Relaxed structures: GeSi2

In GeSi2 at 3 GPa, every Ge atom was replaced by C or Sn. Each began in the structure of GeSi2, and the atoms and the lattice relaxed at 3 GPa within its symmetry.

CSi2 (Imma), at 3 GPa, relaxed in PBEsol (VASP):
{"group": "Imma", "cell": {"a": 2.574, "b": 11.616, "c": 4.772}, "sites": [["C", "4e", 0, 0.25, 0.339], ["Si", "8h", 0, 0.1024, 0.5306]]}

SnSi2 (Imma), at 3 GPa, relaxed in PBEsol (VASP):
{"group": "Imma", "cell": {"a": 3.958, "b": 12.181, "c": 5.756}, "sites": [["Si", "8h", 0, 0.0691, 0.639], ["Sn", "4e", 0, 0.25, 0.4143]]}
